La2Mn2I (P-6m2)

La2Mn2I was derived from La2Ni2I (P-6m2) by replacing Ni by Mn.

The geometry is from PBEsol (VASP, 500 eV cutoff) under symmetry constraints. Values from the machine-learned potential PET-OMat-S follow a separate relaxation.

Computing times, on virtual CPUs of a shared server
Method | k-points | One run
PBEsol (VASP) | 10×10×4 | 2.2 min on 1 CPU
PET-OMat-S | n/a | under 1 s on 1 CPU
One run is the wall time to compute the 5-atom cell from scratch, at fixed geometry with those k-points, plus any analysis of its bands, orbitals and charges, which differs between methods.

The density of states is a broadened average over interpolated bands, and can be 20% or more from the value at the Fermi level itself. The properties listed below are for a state with no moment on Mn. Bulk La2Mn2I was computed without spin, since parallel spins gain little or nothing in it. At its relaxed geometry under PBEsol, an antiparallel start keeps its moments and ends about 5 meV per magnetic atom lower, which may be the k-mesh's error, so whether it is magnetic is left open. The formation energy's elemental references include the I2 molecule and antiferromagnetic fcc Mn.

{"space_group": "P-6m2 (No. 187)", "abc_angstrom": [3.898, 3.898, 9.293], "angles": [90, 90, 120], "sites": [["Mn", "1c", 0.3333, 0.6667, 0], ["Mn", "1e", 0.6667, 0.3333, 0], ["I", "1f", 0.6667, 0.3333, 0.5], ["La", "2g", 0, 0, 0.2236]]}

Property | PBEsol | PET-OMat-S
Formation energy (eV/atom) | −0.446 | −0.467
Volume per atom (Å³) | 24.45 | 27.09
Bulk modulus (GPa) | n/a | 40
Density of states at E_F (states/eV per atom) | 1.07 | n/a

It has no band gap in PBEsol, and the states at the Fermi level are mainly Mn d and La d. PBEsol in the program GPAW has no result, as it didn't converge within the allowed steps.

At 0 K, local-orbital PBE in the program SIESTA finds it unstable, with imaginary vibration at the zone centre (down to 176i cm⁻¹).